Trigonal CoAuTl2Al2 from first principles

This crystal was built from CoAuIn2Al2 (R-3m; itself made from PtIn2 by substitution) by replacing In by Tl.

The geometry is from PBE (420 eV cutoff) under symmetry constraints. Values from the machine-learned potential MACE-MPA-0 and r2SCAN follow a separate relaxation.

Computing times, on virtual CPUs of a shared Intel Xeon (Granite Rapids) server
Method | k-points | One run
PBE | 10×10×10 | 86 s on 1 CPU
r2SCAN | 10×10×10 | 2.4 min on 1 CPU
MACE-MPA-0 | n/a | under 1 s on 1 CPU
One run is the wall time to compute the 6-atom cell from scratch, at fixed geometry with those k-points, plus any analysis of its bands, orbitals and charges, which differs between methods.

The density of states is a broadened average over interpolated bands, and can be 20% or more from the value at the Fermi level itself. The properties listed below are for a state with no moment on Co.

Property | Method and value
Formation energy (eV/atom) | PBE gives −0.026, MACE-MPA-0 gives −0.030, r2SCAN gives 0.001
Volume per atom (Å³) | PBE gives 21.67, MACE-MPA-0 gives 21.47, r2SCAN gives 20.97
Bulk modulus (GPa) | MACE-MPA-0 gives 44
Density of states at E_F (states/eV per atom) | PBE gives 0.57, r2SCAN gives 0.51

It has no band gap in PBE.

At 0 K, MACE-MPA-0 finds no imaginary vibration in a supercell of 24 atoms.

data_CoAuTl2Al2
_symmetry_space_group_name_H-M 'R-3m'
_symmetry_Int_Tables_number 166
_cell_length_a 4.219
_cell_length_b 4.219
_cell_length_c 25.298
_cell_angle_alpha 90
_cell_angle_beta 90
_cell_angle_gamma 120
loop_
_atom_site_label
_atom_site_fract_x
_atom_site_fract_y
_atom_site_fract_z
Al1 0 0 0.1485
Co1 0 0 0.5
Tl1 0 0 0.3963
Au1 0 0 0